Crystal record: RuNiCuAl3 (P3m1)

RuNiCuAl3 was modelled from CoNiCuAl3 (P3m1; itself made from AlCu by substitution) by replacing Co by Ru.

VASP relaxed the cell in PBEsol, with PBE PAW potentials (Al, Ni, Cu, Ru_pv), a 500 eV cutoff, Gaussian smearing of 0.1 eV. A copy was also relaxed with the machine-learned potential MACE-MPA-0.

Computing times, on virtual CPUs of a shared server
Method | k-points | One run
PBEsol (VASP) | 11×11×8 | 2.6 min on 1 CPU
TPSS (VASP) | 11×11×8 | 5.9 min on 2 CPUs
MACE-MPA-0 | n/a | under 1 s on 1 CPU
One run is the wall time to compute the 6-atom cell from scratch, at fixed geometry with those k-points, plus any analysis of its bands, orbitals and charges, which differs between methods.

The properties listed below are for a state with no moment on Ni. The plasma energy is the unscreened one, from the bands' slopes on the Fermi surface, which was sampled on a fine grid of its own, and not on the k-mesh. It is not the plasmon's energy, which is shifted by transitions between bands. Among metals that have been measured, Drude fits to optical data mostly come within 10% of such values for simple and noble metals. They are up to about 40% lower for transition metals and their compounds, and lower still for strongly correlated ones. The mean over directions is a root mean square. The product ρλ of resistivity and mean free path follows from the Fermi surface alone, which was sampled on a fine grid of its own, and not on the k-mesh. It assumes one mean free path λ for all electrons, and gives neither ρ nor λ by itself. The smaller it is, the less resistivity a thin film's or wire's surfaces add. As a guide to real films it is rough: among metals that have been measured, fits to resistivity against thickness match it for some, and are larger for most, at times tenfold. The mean over directions is a harmonic one.

The crystal is trigonal (P3m1). Its primitive cell in extended XYZ format, in Å:
6
Lattice="4.1322 0 0 -2.0661 3.5786 0 0 0 5.1281" pbc="T T T"
Al 0 0 0.033
Al 2.066 1.193 1.737
Al 0 2.386 3.354
Ru 2.066 1.193 4.285
Ni 0 0 2.647
Cu 0 2.386 0.764

At 0 K, MACE-MPA-0 finds no imaginary vibration in a supercell of 48 atoms.

Formation energy (eV/atom): PBEsol gives −0.520, MACE-MPA-0 gives −0.544
Volume per atom (Å³): PBEsol gives 12.64, MACE-MPA-0 gives 12.94
Drude plasma energy (mean over directions), in eV: PBEsol gives 5.34
Resistivity times mean free path, ρλ (mean over directions), in 10⁻¹⁶ Ω m²: PBEsol gives 9.5

It has no band gap in PBEsol.